Relaxed structures: InGa3As3Sb

Films of InGa3As3Sb with (010) faces were cut to different thicknesses. Each has the bulk's composition, and bare surfaces. Indices refer to the conventional cell of the ordered crystal (Cm). The in-plane lattice was held at the bulk's, and all atoms relaxed.

The (010) surface of InGa3As3Sb (Cm), 4.2 Å film, relaxed in PBEsol (VASP):
16
Lattice="7.213 0.0032 0 -2.3573 13.5865 0 0 0 15.0849" pbc="T T F"
Sb 1.161 5.713 5.935
As -1.4 9.409 6.275
As 3.376 12.601 6.3
As 3.443 2.332 6.469
In -1.029 6.97 7.146
Ga 3.779 10.38 7.233
Ga 1.415 3.447 7.261
Ga 3.858 0.109 7.406
Ga 2.68 6.902 7.678
Ga 0.236 10.24 7.824
In 0.149 0.177 7.938
Ga 4.957 3.586 7.852
As 2.264 9.125 8.616
As -0.221 2.615 8.81
As 4.555 5.807 8.785
Sb -0.018 12.507 9.15

The (010) surface of InGa3As3Sb (Cm), 6.3 Å film, relaxed in PBEsol (VASP):
24
Lattice="7.213 0.0032 0 -2.3573 13.5865 0 0 0 17.1699" pbc="T T F"
Sb 1.429 5.937 6.128
As 3.576 12.66 6.194
As -1.295 9.517 6.347
As 3.723 2.542 6.376
In -1.092 6.948 6.806
Ga 3.887 0.162 6.877
Ga 1.518 3.436 6.957
Ga 3.703 10.35 6.986
As -0.135 2.539 8.585
Ga 4.642 3.268 8.585
As 4.592 5.766 8.585
Ga 2.283 6.669 8.585
As 2.189 9.193 8.585
Ga -0.259 9.911 8.585
Sb -0.057 12.557 8.585
In 4.507 13.463 8.585
Ga 1.518 3.436 10.212
Ga 3.703 10.35 10.184
Ga 3.887 0.162 10.293
In -1.092 6.948 10.364
As 3.723 2.542 10.794
As -1.295 9.517 10.823
Sb 1.429 5.937 11.042
As 3.576 12.66 10.976

The (010) surface of InGa3As3Sb (Cm), 8.3 Å film, relaxed in PBEsol (VASP):
32
Lattice="7.213 0.0032 0 -2.3573 13.5865 0 0 0 19.2548" pbc="T T F"
Sb 1.405 5.903 6.002
As 3.557 12.658 6.11
As 3.669 2.534 6.417
As -1.229 9.525 6.416
Ga 3.932 0.168 6.979
In -0.993 6.972 6.966
Ga 1.5 3.483 7.061
Ga 3.795 10.423 7.076
Ga 2.393 6.765 8.324
In 4.616 13.528 8.381
Ga 4.664 3.313 8.542
Ga -0.074 9.999 8.548
As -0.147 2.567 8.626
As 2.324 9.241 8.628
As 4.626 5.799 8.659
Sb 0.023 12.632 8.731
Sb 1.201 5.839 10.524
As 3.503 2.448 10.627
As -1.325 9.36 10.629
As 3.447 12.592 10.595
Ga 1.105 3.206 10.707
Ga 3.485 10.106 10.712
In 5.794 6.735 10.874
Ga 1.214 13.559 10.931
Ga 4.974 3.63 12.179
Ga 0.321 10.276 12.194
In 0.185 0.179 12.289
Ga 2.753 6.961 12.276
As -0.05 2.732 12.838
As 2.49 9.327 12.838
As 4.735 5.865 13.144
Sb 0.226 12.696 13.252

The (010) surface of InGa3As3Sb (Cm), 10.4 Å film, relaxed in PBEsol (VASP):
40
Lattice="7.213 0.0032 0 -2.3573 13.5865 0 0 0 21.3397" pbc="T T F"
Sb 1.452 5.928 6.065
As 3.632 12.68 6.149
As 3.723 2.574 6.439
As -1.229 9.559 6.431
Ga 3.981 0.198 6.904
In -0.981 7.002 6.891
Ga 1.544 3.494 7.079
Ga 3.791 10.431 7.095
Ga 2.389 6.755 8.428
As 4.638 5.8 8.54
In 4.636 13.531 8.464
As -0.108 2.576 8.645
Ga 4.707 3.33 8.582
As 2.294 9.241 8.633
Ga -0.104 10.002 8.593
Sb 0.04 12.626 8.573
Ga 3.622 0.03 10.67
As 3.601 2.499 10.67
Ga 1.195 3.24 10.67
Sb 1.259 5.89 10.67
In 5.821 6.759 10.67
As -1.332 9.386 10.67
Ga 3.471 10.113 10.67
As 3.488 12.606 10.67
As -0.108 2.576 12.695
As 2.294 9.241 12.707
Ga -0.104 10.002 12.747
Ga 4.707 3.33 12.757
As 4.638 5.8 12.8
Sb 0.04 12.626 12.766
Ga 2.389 6.755 12.912
In 4.636 13.531 12.875
Ga 3.791 10.431 14.245
Ga 1.544 3.494 14.26
Ga 3.981 0.198 14.436
In -0.981 7.002 14.449
As 3.723 2.574 14.901
As -1.229 9.559 14.908
As 3.632 12.68 15.19
Sb 1.452 5.928 15.275
